Relaxed structures: PbCl2

Biaxial strain was applied to PbCl2 in the (100) plane. Positive strain is tensile. The atoms and the rest of the lattice relaxed, so that the only stress is the imposed one.

PbCl2 (P21/m), relaxed in HSE06 (our DFT code):
{"group": "P2_1/m", "cell": {"a": 5.566, "b": 4.56, "c": 7.573, "beta": 108.53}, "sites": [["Cl", "2e", 0.2633, 0.25, 0.0736], ["Cl", "2e", 0.2726, 0.25, 0.5623], ["Pb", "2e", 0.1767, 0.75, 0.2771]]}

PbCl2 (P21/m), relaxed in PBEsol (our DFT code):
{"group": "P2_1/m", "cell": {"a": 5.498, "b": 4.47, "c": 7.426, "beta": 108.58}, "sites": [["Cl", "2e", 0.2714, 0.25, 0.0709], ["Cl", "2e", 0.2716, 0.25, 0.5635], ["Pb", "2e", 0.1714, 0.75, 0.2769]]}

PbCl2 (P21/m), relaxed in AM05 (VASP):
{"group": "P2_1/m", "cell": {"a": 5.539, "b": 4.509, "c": 7.493, "beta": 108.99}, "sites": [["Cl", "2e", 0.2632, 0.25, 0.0741], ["Cl", "2e", 0.2725, 0.25, 0.5631], ["Pb", "2e", 0.1727, 0.75, 0.2785]]}

PbCl2 (P21/m), relaxed in LAK (VASP):
{"group": "P2_1/m", "cell": {"a": 5.548, "b": 4.599, "c": 7.539, "beta": 106.64}, "sites": [["Cl", "2e", 0.2678, 0.25, 0.5602], ["Cl", "2e", 0.2738, 0.25, 0.0635], ["Pb", "2e", 0.182, 0.75, 0.2731]]}

PbCl2 (P21/m), relaxed in vdW-DF2 (SIESTA):
{"group": "P2_1/m", "cell": {"a": 5.659, "b": 4.634, "c": 7.735, "beta": 108.1}, "sites": [["Cl", "2e", 0.2674, 0.25, 0.5591], ["Cl", "2e", 0.2845, 0.25, 0.0675], ["Pb", "2e", 0.1695, 0.75, 0.2728]]}

PbCl2 (P21/m), +0.5% biaxial strain in the (100) plane, relaxed in HSE06 (our DFT code):
{"group": "P2_1/m", "cell": {"a": 5.547, "b": 4.585, "c": 7.609, "beta": 108.81}, "sites": [["Cl", "2e", 0.2633, 0.25, 0.0759], ["Cl", "2e", 0.2721, 0.25, 0.561], ["Pb", "2e", 0.1761, 0.75, 0.2769]]}

PbCl2 (P21/m), +0.5% biaxial strain in the (100) plane, relaxed in PBEsol (our DFT code):
{"group": "P2_1/m", "cell": {"a": 5.479, "b": 4.492, "c": 7.464, "beta": 108.85}, "sites": [["Cl", "2e", 0.2708, 0.25, 0.5619], ["Cl", "2e", 0.2713, 0.25, 0.0731], ["Pb", "2e", 0.1706, 0.75, 0.2767]]}

PbCl2 (P21/m), +0.5% biaxial strain in the (100) plane, relaxed in r2SCAN (our DFT code):
{"group": "P2_1/m", "cell": {"a": 5.528, "b": 4.534, "c": 7.563, "beta": 108.61}, "sites": [["Cl", "2e", 0.2709, 0.25, 0.073], ["Cl", "2e", 0.272, 0.25, 0.5621], ["Pb", "2e", 0.1736, 0.75, 0.276]]}

PbCl2 (P21/m), +0.5% biaxial strain in the (100) plane, relaxed in LAK (VASP):
{"group": "P2_1/m", "cell": {"a": 5.525, "b": 4.622, "c": 7.577, "beta": 106.98}, "sites": [["Cl", "2e", 0.2671, 0.25, 0.5587], ["Cl", "2e", 0.2746, 0.25, 0.0661], ["Pb", "2e", 0.1804, 0.75, 0.2728]]}

PbCl2 (P21/m), +0.5% biaxial strain in the (100) plane, relaxed in vdW-DF2 (SIESTA):
{"group": "P2_1/m", "cell": {"a": 5.634, "b": 4.658, "c": 7.774, "beta": 108.33}, "sites": [["Cl", "2e", 0.2666, 0.25, 0.5574], ["Cl", "2e", 0.285, 0.25, 0.0697], ["Pb", "2e", 0.1684, 0.75, 0.2724]]}

PbCl2 (P21/m), +1% biaxial strain in the (100) plane, relaxed in HSE06 (our DFT code):
{"group": "P2_1/m", "cell": {"a": 5.529, "b": 4.608, "c": 7.647, "beta": 109.1}, "sites": [["Cl", "2e", 0.2633, 0.25, 0.0781], ["Cl", "2e", 0.2714, 0.25, 0.5597], ["Pb", "2e", 0.1754, 0.75, 0.2766]]}

PbCl2 (P21/m), +1% biaxial strain in the (100) plane, relaxed in PBEsol (our DFT code):
{"group": "P2_1/m", "cell": {"a": 5.459, "b": 4.514, "c": 7.501, "beta": 109.13}, "sites": [["Cl", "2e", 0.27, 0.25, 0.5603], ["Cl", "2e", 0.2713, 0.25, 0.0755], ["Pb", "2e", 0.1697, 0.75, 0.2765]]}

PbCl2 (P21/m), +1% biaxial strain in the (100) plane, relaxed in r2SCAN (our DFT code):
{"group": "P2_1/m", "cell": {"a": 5.508, "b": 4.557, "c": 7.6, "beta": 108.88}, "sites": [["Cl", "2e", 0.2709, 0.25, 0.0752], ["Cl", "2e", 0.2714, 0.25, 0.5607], ["Pb", "2e", 0.1726, 0.75, 0.2757]]}

PbCl2 (P21/m), +1% biaxial strain in the (100) plane, relaxed in LAK (VASP):
{"group": "P2_1/m", "cell": {"a": 5.5, "b": 4.645, "c": 7.615, "beta": 107.3}, "sites": [["Cl", "2e", 0.2665, 0.25, 0.5573], ["Cl", "2e", 0.2755, 0.25, 0.0688], ["Pb", "2e", 0.1786, 0.75, 0.2725]]}

PbCl2 (P21/m), +1% biaxial strain in the (100) plane, relaxed in vdW-DF2 (SIESTA):
{"group": "P2_1/m", "cell": {"a": 5.605, "b": 4.681, "c": 7.813, "beta": 108.61}, "sites": [["Cl", "2e", 0.2656, 0.25, 0.5556], ["Cl", "2e", 0.2863, 0.25, 0.0721], ["Pb", "2e", 0.167, 0.75, 0.272]]}

PbCl2 (P21/m), +1.5% biaxial strain in the (100) plane, relaxed in HSE06 (our DFT code):
{"group": "P2_1/m", "cell": {"a": 5.512, "b": 4.63, "c": 7.685, "beta": 109.4}, "sites": [["Cl", "2e", 0.2628, 0.25, 0.0804], ["Cl", "2e", 0.271, 0.25, 0.5585], ["Pb", "2e", 0.1745, 0.75, 0.2764]]}

PbCl2 (P21/m), +1.5% biaxial strain in the (100) plane, relaxed in PBEsol (our DFT code):
{"group": "P2_1/m", "cell": {"a": 5.441, "b": 4.537, "c": 7.538, "beta": 109.44}, "sites": [["Cl", "2e", 0.2692, 0.25, 0.5587], ["Cl", "2e", 0.2712, 0.25, 0.0778], ["Pb", "2e", 0.1688, 0.75, 0.2763]]}

PbCl2 (P21/m), +1.5% biaxial strain in the (100) plane, relaxed in r2SCAN (our DFT code):
{"group": "P2_1/m", "cell": {"a": 5.488, "b": 4.579, "c": 7.638, "beta": 109.16}, "sites": [["Cl", "2e", 0.2707, 0.25, 0.5592], ["Cl", "2e", 0.2712, 0.25, 0.0775], ["Pb", "2e", 0.1717, 0.75, 0.2754]]}

PbCl2 (P21/m), +1.5% biaxial strain in the (100) plane, relaxed in AM05 (VASP):
{"group": "P2_1/m", "cell": {"a": 5.487, "b": 4.578, "c": 7.602, "beta": 109.83}, "sites": [["Cl", "2e", 0.2621, 0.25, 0.0808], ["Cl", "2e", 0.2705, 0.25, 0.5591], ["Pb", "2e", 0.1706, 0.75, 0.2779]]}

PbCl2 (P21/m), +1.5% biaxial strain in the (100) plane, relaxed in LAK (VASP):
{"group": "P2_1/m", "cell": {"a": 5.478, "b": 4.668, "c": 7.652, "beta": 107.66}, "sites": [["Cl", "2e", 0.267, 0.25, 0.5562], ["Cl", "2e", 0.2754, 0.25, 0.072], ["Pb", "2e", 0.1739, 0.75, 0.2724]]}

PbCl2 (P21/m), +1.5% biaxial strain in the (100) plane, relaxed in vdW-DF2 (SIESTA):
{"group": "P2_1/m", "cell": {"a": 5.58, "b": 4.704, "c": 7.851, "beta": 108.87}, "sites": [["Cl", "2e", 0.2649, 0.25, 0.5539], ["Cl", "2e", 0.2869, 0.25, 0.0743], ["Pb", "2e", 0.1655, 0.75, 0.2716]]}

PbCl2 (P21/m), +1.5% biaxial strain in the (100) plane, other dimensions held, relaxed in HSE06 (our DFT code):
{"group": "P2_1/m", "cell": {"a": 5.576, "b": 4.63, "c": 7.685, "beta": 108.8}, "sites": [["Cl", "2e", 0.2573, 0.25, 0.0785], ["Cl", "2e", 0.2734, 0.25, 0.5607], ["Pb", "2e", 0.1783, 0.75, 0.2776]]}

PbCl2 (P21/m), +1.5% biaxial strain in the (100) plane, other dimensions held, relaxed in PBEsol (our DFT code):
{"group": "P2_1/m", "cell": {"a": 5.507, "b": 4.537, "c": 7.538, "beta": 108.85}, "sites": [["Cl", "2e", 0.2644, 0.25, 0.0755], ["Cl", "2e", 0.2714, 0.25, 0.5612], ["Pb", "2e", 0.1715, 0.75, 0.2775]]}

PbCl2 (P21/m), +1.5% biaxial strain in the (100) plane, other dimensions held, relaxed in r2SCAN (our DFT code):
{"group": "P2_1/m", "cell": {"a": 5.557, "b": 4.579, "c": 7.638, "beta": 108.62}, "sites": [["Cl", "2e", 0.2651, 0.25, 0.0754], ["Cl", "2e", 0.2729, 0.25, 0.5616], ["Pb", "2e", 0.1753, 0.75, 0.2767]]}

PbCl2 (P21/m), +1.5% biaxial strain in the (100) plane, other dimensions held, relaxed in LAK (VASP):
{"group": "P2_1/m", "cell": {"a": 5.556, "b": 4.668, "c": 7.653, "beta": 106.92}, "sites": [["Cl", "2e", 0.2679, 0.25, 0.5587], ["Cl", "2e", 0.2685, 0.25, 0.0684], ["Pb", "2e", 0.1822, 0.75, 0.2735]]}

PbCl2 (P21/m), +1.5% biaxial strain in the (100) plane, other dimensions held, relaxed in vdW-DF2 (SIESTA):
{"group": "P2_1/m", "cell": {"a": 5.668, "b": 4.704, "c": 7.852, "beta": 108.37}, "sites": [["Cl", "2e", 0.2669, 0.25, 0.5569], ["Cl", "2e", 0.2797, 0.25, 0.0715], ["Pb", "2e", 0.1687, 0.75, 0.2732]]}
